Relaxed structures: HfZrTiTe6

In HfZrTiTe6, every Ti atom was replaced by Nb, Mo or Sn. Each began in the structure of HfZrTiTe6, and the atoms and the lattice relaxed within its symmetry.

HfZrTiTe6 (P3m1), relaxed in r2SCAN+rVV10 (our DFT code):
{"group": "P3m1", "cell": {"a": 3.918, "c": 19.998}, "sites": [["Hf", "1a", 0, 0, 0.336], ["Te", "1b", "1/3", "2/3", 0.0872], ["Te", "1b", "1/3", "2/3", 0.4245], ["Te", "1b", "1/3", "2/3", 0.7488], ["Te", "1c", "2/3", "1/3", 0.2476], ["Te", "1c", "2/3", "1/3", 0.5849], ["Te", "1c", "2/3", "1/3", 0.907], ["Ti", "1a", 0, 0, 0.6669], ["Zr", "1a", 0, 0, 0.9971]]}

HfZrTiTe6 (P3m1), relaxed in BEEF-vdW (VASP):
{"group": "P3m1", "cell": {"a": 3.935, "c": 20.677}, "sites": [["Hf", "1a", 0, 0, 0.3359], ["Te", "1b", "1/3", "2/3", 0.0856], ["Te", "1b", "1/3", "2/3", 0.4227], ["Te", "1b", "1/3", "2/3", 0.7476], ["Te", "1c", "2/3", "1/3", 0.2491], ["Te", "1c", "2/3", "1/3", 0.5864], ["Te", "1c", "2/3", "1/3", 0.9087], ["Ti", "1a", 0, 0, 0.667], ["Zr", "1a", 0, 0, 0.9971]]}

HfZrTiTe6 (P3m1), relaxed in LDA (VASP):
{"group": "P3m1", "cell": {"a": 3.782, "c": 19.322}, "sites": [["Hf", "1a", 0, 0, 0.3363], ["Te", "1b", "1/3", "2/3", 0.0923], ["Te", "1b", "1/3", "2/3", 0.4298], ["Te", "1b", "1/3", "2/3", 0.7526], ["Te", "1c", "2/3", "1/3", 0.2429], ["Te", "1c", "2/3", "1/3", 0.5808], ["Te", "1c", "2/3", "1/3", 0.9016], ["Ti", "1a", 0, 0, 0.6667], ["Zr", "1a", 0, 0, 0.997]]}

HfZrTiTe6 (P3m1), relaxed in rev-vdW-DF2 (CP2K):
{"group": "P3m1", "cell": {"a": 3.916, "c": 20.121}, "sites": [["Hf", "1a", 0, 0, 0.3358], ["Te", "1b", "1/3", "2/3", 0.0886], ["Te", "1b", "1/3", "2/3", 0.4251], ["Te", "1b", "1/3", "2/3", 0.7497], ["Te", "1c", "2/3", "1/3", 0.2466], ["Te", "1c", "2/3", "1/3", 0.5839], ["Te", "1c", "2/3", "1/3", 0.9062], ["Ti", "1a", 0, 0, 0.6668], ["Zr", "1a", 0, 0, 0.9974]]}

HfZrNbTe6 (P3m1), relaxed in r2SCAN+rVV10 (our DFT code):
{"group": "P3m1", "cell": {"a": 3.882, "c": 20.311}, "sites": [["Hf", "1a", 0, 0, 0.3347], ["Nb", "1a", 0, 0, 0.6669], ["Te", "1b", "1/3", "2/3", 0.0878], ["Te", "1b", "1/3", "2/3", 0.4227], ["Te", "1b", "1/3", "2/3", 0.7524], ["Te", "1c", "2/3", "1/3", 0.247], ["Te", "1c", "2/3", "1/3", 0.5814], ["Te", "1c", "2/3", "1/3", 0.9088], ["Zr", "1a", 0, 0, 0.9983]]}

HfZrNbTe6 (P3m1), relaxed in rVV10 (our DFT code):
{"group": "P3m1", "cell": {"a": 3.922, "c": 20.294}, "sites": [["Hf", "1a", 0, 0, 0.3347], ["Nb", "1a", 0, 0, 0.6667], ["Te", "1b", "1/3", "2/3", 0.0895], ["Te", "1b", "1/3", "2/3", 0.4243], ["Te", "1b", "1/3", "2/3", 0.7538], ["Te", "1c", "2/3", "1/3", 0.2454], ["Te", "1c", "2/3", "1/3", 0.5797], ["Te", "1c", "2/3", "1/3", 0.9075], ["Zr", "1a", 0, 0, 0.9985]]}

HfZrNbTe6 (P3m1), relaxed in BEEF-vdW (VASP):
{"group": "P3m1", "cell": {"a": 3.886, "c": 21.079}, "sites": [["Hf", "1a", 0, 0, 0.3346], ["Nb", "1a", 0, 0, 0.6669], ["Te", "1b", "1/3", "2/3", 0.0865], ["Te", "1b", "1/3", "2/3", 0.4209], ["Te", "1b", "1/3", "2/3", 0.7507], ["Te", "1c", "2/3", "1/3", 0.2483], ["Te", "1c", "2/3", "1/3", 0.583], ["Te", "1c", "2/3", "1/3", 0.9105], ["Zr", "1a", 0, 0, 0.9985]]}

HfZrNbTe6 (P3m1), relaxed in LDA (VASP):
{"group": "P3m1", "cell": {"a": 3.753, "c": 19.559}, "sites": [["Hf", "1a", 0, 0, 0.3348], ["Nb", "1a", 0, 0, 0.6668], ["Te", "1b", "1/3", "2/3", 0.0933], ["Te", "1b", "1/3", "2/3", 0.4278], ["Te", "1b", "1/3", "2/3", 0.7571], ["Te", "1c", "2/3", "1/3", 0.2418], ["Te", "1c", "2/3", "1/3", 0.5764], ["Te", "1c", "2/3", "1/3", 0.9036], ["Zr", "1a", 0, 0, 0.9985]]}

HfZrNbTe6 (P3m1), relaxed in rev-vdW-DF2 (CP2K):
{"group": "P3m1", "cell": {"a": 3.883, "c": 20.421}, "sites": [["Hf", "1a", 0, 0, 0.3353], ["Nb", "1a", 0, 0, 0.6664], ["Te", "1b", "1/3", "2/3", 0.089], ["Te", "1b", "1/3", "2/3", 0.4239], ["Te", "1b", "1/3", "2/3", 0.7532], ["Te", "1c", "2/3", "1/3", 0.2466], ["Te", "1c", "2/3", "1/3", 0.5797], ["Te", "1c", "2/3", "1/3", 0.9076], ["Zr", "1a", 0, 0, 0.9983]]}

HfZrMoTe6 (P3m1), unstable to distortion according to a learned potential, relaxed in r2SCAN+rVV10 (our DFT code):
{"group": "P3m1", "cell": {"a": 3.844, "c": 20.122}, "sites": [["Hf", "1a", 0, 0, 0.3368], ["Mo", "1a", 0, 0, 0.667], ["Te", "1b", "1/3", "2/3", 0.0873], ["Te", "1b", "1/3", "2/3", 0.4264], ["Te", "1b", "1/3", "2/3", 0.7499], ["Te", "1c", "2/3", "1/3", 0.2475], ["Te", "1c", "2/3", "1/3", 0.5841], ["Te", "1c", "2/3", "1/3", 0.9048], ["Zr", "1a", 0, 0, 0.9962]]}

HfZrMoTe6 (P3m1), unstable to distortion according to a learned potential, relaxed in rVV10 (our DFT code):
{"group": "P3m1", "cell": {"a": 3.892, "c": 20.123}, "sites": [["Hf", "1a", 0, 0, 0.3367], ["Mo", "1a", 0, 0, 0.6668], ["Te", "1b", "1/3", "2/3", 0.0889], ["Te", "1b", "1/3", "2/3", 0.4278], ["Te", "1b", "1/3", "2/3", 0.7511], ["Te", "1c", "2/3", "1/3", 0.246], ["Te", "1c", "2/3", "1/3", 0.5825], ["Te", "1c", "2/3", "1/3", 0.9038], ["Zr", "1a", 0, 0, 0.9965]]}

HfZrMoTe6 (P3m1), unstable to distortion according to a learned potential, relaxed in BEEF-vdW (VASP):
{"group": "P3m1", "cell": {"a": 3.842, "c": 21.035}, "sites": [["Hf", "1a", 0, 0, 0.3363], ["Mo", "1a", 0, 0, 0.6669], ["Te", "1b", "1/3", "2/3", 0.086], ["Te", "1b", "1/3", "2/3", 0.4239], ["Te", "1b", "1/3", "2/3", 0.7482], ["Te", "1c", "2/3", "1/3", 0.2489], ["Te", "1c", "2/3", "1/3", 0.5856], ["Te", "1c", "2/3", "1/3", 0.9074], ["Zr", "1a", 0, 0, 0.9967]]}

HfZrMoTe6 (P3m1), unstable to distortion according to a learned potential, relaxed in LDA (VASP):
{"group": "P3m1", "cell": {"a": 3.723, "c": 19.398}, "sites": [["Hf", "1a", 0, 0, 0.3371], ["Mo", "1a", 0, 0, 0.6668], ["Te", "1b", "1/3", "2/3", 0.0924], ["Te", "1b", "1/3", "2/3", 0.4316], ["Te", "1b", "1/3", "2/3", 0.754], ["Te", "1c", "2/3", "1/3", 0.2427], ["Te", "1c", "2/3", "1/3", 0.5796], ["Te", "1c", "2/3", "1/3", 0.8996], ["Zr", "1a", 0, 0, 0.9961]]}

HfZrMoTe6 (P3m1), unstable to distortion according to a learned potential, relaxed in rev-vdW-DF2 (CP2K):
{"group": "P3m1", "cell": {"a": 3.854, "c": 20.294}, "sites": [["Hf", "1a", 0, 0, 0.3364], ["Mo", "1a", 0, 0, 0.6667], ["Te", "1b", "1/3", "2/3", 0.0887], ["Te", "1b", "1/3", "2/3", 0.4264], ["Te", "1b", "1/3", "2/3", 0.7508], ["Te", "1c", "2/3", "1/3", 0.2467], ["Te", "1c", "2/3", "1/3", 0.5826], ["Te", "1c", "2/3", "1/3", 0.9048], ["Zr", "1a", 0, 0, 0.9968]]}

HfZrSnTe6 (P3m1), relaxed in rVV10 (our DFT code):
{"group": "P3m1", "cell": {"a": 4.075, "c": 20.221}, "sites": [["Hf", "1a", 0, 0, 0.3315], ["Sn", "1a", 0, 0, 0.6671], ["Te", "1b", "1/3", "2/3", 0.0893], ["Te", "1b", "1/3", "2/3", 0.418], ["Te", "1b", "1/3", "2/3", 0.7582], ["Te", "1c", "2/3", "1/3", 0.245], ["Te", "1c", "2/3", "1/3", 0.576], ["Te", "1c", "2/3", "1/3", 0.9135], ["Zr", "1a", 0, 0, 0.0014]]}

HfZrSnTe6 (P3m1), relaxed in LDA (VASP):
{"group": "P3m1", "cell": {"a": 3.924, "c": 19.447}, "sites": [["Hf", "1a", 0, 0, 0.3315], ["Sn", "1a", 0, 0, 0.6673], ["Te", "1b", "1/3", "2/3", 0.0924], ["Te", "1b", "1/3", "2/3", 0.4208], ["Te", "1b", "1/3", "2/3", 0.7608], ["Te", "1c", "2/3", "1/3", 0.2421], ["Te", "1c", "2/3", "1/3", 0.5738], ["Te", "1c", "2/3", "1/3", 0.9102], ["Zr", "1a", 0, 0, 0.0013]]}

HfZrSnTe6 (P3m1), relaxed in rev-vdW-DF2 (CP2K):
{"group": "P3m1", "cell": {"a": 4.04, "c": 20.372}, "sites": [["Hf", "1a", 0, 0, 0.331], ["Sn", "1a", 0, 0, 0.6672], ["Te", "1b", "1/3", "2/3", 0.0891], ["Te", "1b", "1/3", "2/3", 0.4167], ["Te", "1b", "1/3", "2/3", 0.7582], ["Te", "1c", "2/3", "1/3", 0.2455], ["Te", "1c", "2/3", "1/3", 0.5762], ["Te", "1c", "2/3", "1/3", 0.9144], ["Zr", "1a", 0, 0, 0.0017]]}
